Relaxed structures: Cu3ZnF8

In Cu3ZnF8, one Cu atom in 9 (site 2 of 3) was replaced by Ag or Sb. All runs used one cell of 36 atoms, in which the atoms and the lattice relaxed.

Cu3ZnF8 (Cm), spin-polarized, relaxed in PBEsol:
{"group": "Cm", "cell": {"a": 13.098, "b": 3.894, "c": 6.554, "beta": 108.85}, "sites": [["Cu", "2a", 0.0921, 0, 0.5883], ["Cu", "2a", 0.299, 0, 0.0067], ["Cu", "2a", 0.4978, 0.5, 0.9975], ["F", "2a", 0.048, 0.5, 0.5782], ["F", "2a", 0.0776, 0, 0.2992], ["F", "2a", 0.1273, 0, 0.8999], ["F", "2a", 0.2673, 0, 0.7023], ["F", "2a", 0.3124, 0, 0.2949], ["F", "2a", 0.3477, 0.5, 0.0237], ["F", "2a", 0.421, 0.5, 0.66], ["F", "2a", 0.4766, 0, 0.957], ["Zn", "2a", 0.3935, 0, 0.5934]]}

Cu3ZnF8 (started in Cm), spin-polarized, relaxed in r2SCAN:
36
Lattice="2.0506 -3.8959 -6.266 -4.4201 1.9481 -6.3351 6.4708 5.8441 0.0689" pbc="T T T"
F 0.043 0 -10.743
F 4.424 3.896 -10.228
Zn -1.832 0 -10.008
Cu 2.076 0 -10.009
F 2.573 1.948 -9.971
Cu 2.076 3.896 -10.009
Zn 4.639 1.948 -9.939
F 1.723 0 -8.222
F 1.723 3.896 -8.222
F -1.425 0 -8.133
F 5.046 1.948 -8.064
F -2.461 1.948 -6.471
Cu -1.81 0 -6.352
F 4.01 0 -6.402
Cu -1.81 3.896 -6.352
F 4.01 3.896 -6.402
Cu 2.075 0 -6.265
Cu -4.396 1.948 -6.334
Cu 4.661 1.948 -6.283
Cu 2.075 3.896 -6.265
F 2.287 -1.948 -5.913
F 2.287 1.948 -5.913
F 2.287 5.844 -5.913
F 0.243 0 -5.699
F 0.243 3.896 -5.699
F 6.714 1.948 -5.629
F 4.463 1.948 -4.408
F 4.463 5.844 -4.408
F 2.373 0 -3.962
F 2.373 3.896 -3.962
Cu 0.026 0 -3.743
F 0.522 1.948 -3.705
Zn 2.588 1.948 -3.673
F 6.993 3.896 -3.636
F -0.328 0 -1.956
F 2.996 1.948 -1.798

Cu3ZnF8 (started in Cm), spin-polarized, relaxed in HSE06:
36
Lattice="2.231 -3.7808 -6.4285 -4.4609 1.8915 -6.3841 6.69 5.6702 -0.0452" pbc="T T T"
F 0.201 0.002 -10.957
F 4.807 3.781 -10.627
Cu 2.324 0 -10.233
Cu 2.323 3.78 -10.233
Zn -1.61 0.001 -10.087
F 2.974 1.89 -10.146
F 1.879 0 -8.459
F 1.878 3.78 -8.459
F 5.397 1.891 -8.251
F -1.294 0.001 -8.206
F 4.287 0 -6.569
F 4.286 3.781 -6.569
Cu 2.155 0 -6.497
F -2.405 1.892 -6.524
Cu 4.911 1.891 -6.466
Cu 8.846 1.889 -6.542
Cu 2.155 3.781 -6.497
Cu -1.78 0.001 -6.421
Cu -1.78 3.782 -6.422
F 2.355 -1.891 -6.269
F 2.355 1.89 -6.27
F 2.354 5.671 -6.27
F 0.292 0 -5.701
F 6.982 1.889 -5.746
F 0.291 3.78 -5.702
F 4.661 1.891 -4.573
F 4.661 5.672 -4.573
F 2.578 0 -4.198
F 2.577 3.781 -4.198
Cu 0.094 0 -3.804
F 7.434 3.78 -3.763
F 0.744 1.89 -3.718
Zn 2.851 1.891 -3.704
Zn 2.85 5.671 -3.704
F -0.351 0 -2.03
F 3.166 1.89 -1.822

Ag substituting for Cu (site 2 of 3) in Cu3ZnF8 (Cm), 1 in 9, spin-polarized, relaxed in PBEsol:
36
Lattice="2.1117 -3.939 -6.2439 -4.4553 1.9532 -6.2714 6.5949 5.9237 0.0377" pbc="T T T"
F 0.083 -0.007 -10.659
F 4.591 3.961 -10.366
Zn -1.794 -0.003 -9.978
Cu 2.137 -0.038 -9.885
Ag 2.109 3.947 -9.889
F 2.766 1.81 -9.779
F 1.72 -0.059 -8.09
F -1.395 -0.016 -8.108
F 5.212 1.99 -8.123
F 1.834 3.971 -7.894
F 4.172 0.006 -6.429
F -2.424 1.956 -6.409
F 4.195 3.934 -6.356
Cu -1.8 -0.021 -6.311
Cu -4.416 1.969 -6.265
Cu 4.738 1.967 -6.349
Cu -1.797 3.926 -6.304
Cu 2.149 0.001 -6.217
Cu 2.165 3.93 -6.086
F 2.349 -1.951 -5.966
F 2.28 1.949 -5.997
F 2.344 5.919 -5.902
F 6.84 1.989 -5.741
F 0.235 0.022 -5.62
F 0.235 3.926 -5.569
F 4.444 1.937 -4.479
F 4.569 5.915 -4.387
F 2.475 0.011 -4.141
F 2.504 3.906 -4.121
Cu 0.046 0.046 -3.688
Zn 2.63 1.942 -3.683
Zn 2.678 5.924 -3.734
F 0.584 1.975 -3.618
F 7.224 4.108 -3.549
F -0.315 0.038 -1.885
F 3.093 1.952 -1.832

Ag substituting for Cu (site 2 of 3) in Cu3ZnF8 (Cm), 1 in 9, spin-polarized, relaxed in HSE06:
36
Lattice="2.2492 -3.9168 -6.2569 -4.5814 1.9354 -6.2247 6.8711 5.8964 -0.0178" pbc="T T T"
F 0.145 -0.029 -10.585
F 4.843 3.931 -10.501
Zn -1.77 0.021 -9.988
Cu 2.297 -0.067 -9.863
Ag 2.316 3.932 -9.942
F 3.025 1.8 -9.822
F 5.444 1.959 -8.194
F -1.449 0.032 -8.095
F 1.866 -0.045 -8.069
F 1.847 3.982 -7.994
F 4.619 0.045 -6.398
F -2.624 1.925 -6.409
Cu 4.967 1.96 -6.398
F 4.627 3.877 -6.403
Cu -1.828 -0.04 -6.289
Cu 2.273 0.052 -6.23
Cu -1.8 3.906 -6.204
Cu 2.266 3.86 -6.174
F 2.477 1.958 -6.144
F 2.565 -1.795 -5.942
F 2.532 5.716 -5.9
F 7.253 1.986 -5.756
F 0.166 0.142 -5.531
F 0.171 3.795 -5.475
F 4.693 1.956 -4.48
F 4.768 5.87 -4.418
F 2.602 0.088 -4.234
F 2.619 3.813 -4.203
Zn 2.844 5.843 -3.8
Cu 0.004 0.08 -3.669
F 0.767 -1.793 -3.611
Zn 2.877 1.943 -3.616
F 0.766 1.959 -3.489
F -0.422 0.017 -1.872
F 3.259 1.879 -1.76
Cu 0.002 0.013 -0.028

Sb substituting for Cu (site 2 of 3) in Cu3ZnF8 (Cm), 1 in 9, spin-polarized, relaxed in PBEsol:
36
Lattice="2.3405 -3.9074 -6.2025 -4.6467 2.3931 -6.4096 6.1695 5.3697 -0.0269" pbc="T T T"
F 0.053 0.535 -10.726
Zn -1.866 0.473 -10.132
Sb 1.634 3.6 -10.068
F 3.792 3.84 -10.087
Cu 1.923 -0.323 -9.968
F 2.626 1.65 -9.693
F -1.476 0.574 -8.269
F 1.572 -0.393 -8.163
F 5.119 2.042 -8.183
F 1.659 4.066 -8.072
F -2.641 2.384 -6.568
F 4.085 -0.011 -6.457
Cu 4.435 2.003 -6.468
Cu -4.585 2.301 -6.537
F 3.863 3.906 -6.462
Cu -1.82 0.547 -6.439
Cu -2.006 4.44 -6.439
Cu 2.056 -0.12 -6.297
F 2.079 1.845 -6.162
Cu 1.845 3.803 -6.149
F 1.832 5.812 -5.859
F 2.457 -2.063 -5.801
F 6.709 1.303 -5.779
F 0.142 -0.144 -5.731
F -0.115 3.723 -5.674
F -2.021 0.633 -4.518
F 4.255 2.06 -4.538
F 2.37 -0.019 -4.095
F 2.214 3.804 -4.139
Cu -0.113 -0.147 -3.841
F 6.74 3.26 -3.781
Zn 2.31 5.789 -3.808
F 0.465 1.823 -3.67
Zn 2.454 1.903 -3.623
F -0.358 -0.243 -2.039
F 3.123 1.99 -1.833

Sb substituting for Cu (site 2 of 3) in Cu3ZnF8 (Cm), 1 in 9, spin-polarized, relaxed in r2SCAN:
36
Lattice="2.3806 -3.8288 -6.2239 -4.5852 2.4785 -6.4627 5.9606 5.1629 -0.0835" pbc="T T T"
F 0.099 0.605 -10.813
F 3.656 3.768 -10.319
Zn -1.83 0.599 -10.199
Cu 1.789 -0.417 -10.066
Zn 4.598 1.88 -10.068
Sb 1.542 3.491 -10.092
F 2.575 1.627 -9.712
F 1.373 -0.463 -8.297
F -1.418 0.648 -8.332
F 1.942 4.124 -8.262
F 5.045 2.189 -8.243
F -2.717 2.456 -6.755
F 3.986 -0.044 -6.612
Cu -1.779 0.71 -6.511
Cu 4.429 2.023 -6.521
Cu -1.969 4.498 -6.516
Cu 2.024 -0.132 -6.407
F 2.028 1.844 -6.379
F 3.764 3.891 -6.422
Cu 1.741 3.71 -6.212
F 6.465 1.084 -5.856
F 1.656 5.619 -5.902
F 2.419 -2.013 -5.81
F 0.183 -0.099 -5.76
F -0.188 3.528 -5.725
F -1.951 0.899 -4.587
F 4.13 2.004 -4.649
F 2.344 0.003 -3.998
F 2.188 3.765 -3.999
Cu -0.123 -0.163 -3.885
F 6.522 3.07 -3.936
F 0.476 1.784 -3.63
Zn 2.467 1.905 -3.539
F 5.452 4.825 -2.192
F 3.27 1.948 -1.803
Cu 5.902 5.029 -0.279

Sb substituting for Cu (site 2 of 3) in Cu3ZnF8 (Cm), 1 in 9, spin-polarized, relaxed in HISS:
36
Lattice="2.2794 -3.8891 -6.2733 -4.7398 2.3698 -6.5561 6.184 5.3219 0.0533" pbc="T T T"
F 0.031 0.437 -10.794
F 3.592 3.836 -10.353
Zn -1.86 0.475 -10.314
Cu 1.733 -0.411 -10.051
Sb 1.532 3.579 -10.103
F 2.545 1.656 -9.75
F -1.691 0.43 -8.408
F 1.271 -0.453 -8.294
F 4.986 2.236 -8.282
F 1.967 4.083 -8.252
F 3.804 0.11 -6.814
F -2.93 2.24 -6.849
Cu -2.026 0.529 -6.597
Cu 4.356 1.993 -6.577
Cu -1.911 4.44 -6.604
Cu 1.959 -0.1 -6.432
F 1.983 1.904 -6.377
F 3.825 3.906 -6.37
Cu 1.765 3.751 -6.188
F 1.723 5.633 -5.853
F 2.412 -1.996 -5.765
F 6.626 1.327 -5.805
F 0.181 -0.093 -5.729
F -0.048 3.526 -5.584
F -2.11 0.71 -4.69
F 4.109 1.868 -4.725
F 2.266 -0.051 -3.95
F 2.245 3.75 -3.957
Cu -0.079 -0.115 -3.852
F 6.52 3.23 -3.802
Zn 2.27 5.704 -3.805
F 0.489 1.792 -3.573
Zn 2.533 1.876 -3.491
F 5.69 5.049 -2.021
F 3.496 1.87 -1.886
Cu 6.124 5.291 -0.134

Sb substituting for Cu (site 2 of 3) in Cu3ZnF8 (Cm), 1 in 9, spin-polarized, relaxed in HSE06:
36
Lattice="2.2745 -3.9218 -6.2947 -4.8037 2.3485 -6.58 6.2916 5.394 0.0815" pbc="T T T"
F 0.019 0.402 -10.846
Zn -1.883 0.439 -10.353
F 3.649 3.868 -10.351
Cu 1.758 -0.409 -10.065
Sb 1.574 3.617 -10.13
F 2.559 1.673 -9.77
F -1.715 0.386 -8.44
F 1.277 -0.459 -8.308
F 5.021 2.241 -8.286
F 1.974 4.121 -8.255
F -2.98 2.223 -6.905
F 3.823 0.114 -6.82
Cu -2.097 0.491 -6.629
Cu 4.374 2.001 -6.578
Cu -1.931 4.399 -6.608
Cu 1.971 -0.09 -6.443
F 2.009 1.933 -6.356
F 3.873 3.931 -6.369
Cu 1.792 3.785 -6.187
F 2.44 -2.021 -5.772
F 6.738 1.369 -5.797
F 1.768 5.668 -5.848
F 0.187 -0.081 -5.742
F -0.033 3.57 -5.584
F -2.17 0.676 -4.718
F 4.17 1.864 -4.712
F 2.298 -0.052 -3.961
Cu -0.071 -0.111 -3.861
F 2.262 3.77 -3.936
F 6.609 3.302 -3.808
Zn 2.315 5.734 -3.797
F 0.496 1.793 -3.575
Zn 2.563 1.881 -3.496
F 5.776 5.11 -2.002
F 3.497 1.891 -1.863
Cu -0.053 -0.015 -0.204
